Relaxed structures: BAlAsSb

In BAlAsSb, a fraction x of the As atoms was replaced by P. Every composition used one cell of 8 atoms with 2 of these sites, and the atoms and the lattice relaxed.

BAlPSb (R3m), relaxed in PBEsol (GPAW):
{"group": "R3m", "cell": {"a": 3.77, "c": 18.827}, "sites": [["Al", "3a", 0, 0, 0.0072], ["B", "3a", 0, 0, 0.4911], ["P", "3a", 0, 0, 0.3865], ["Sb", "3a", 0, 0, 0.8652]]}
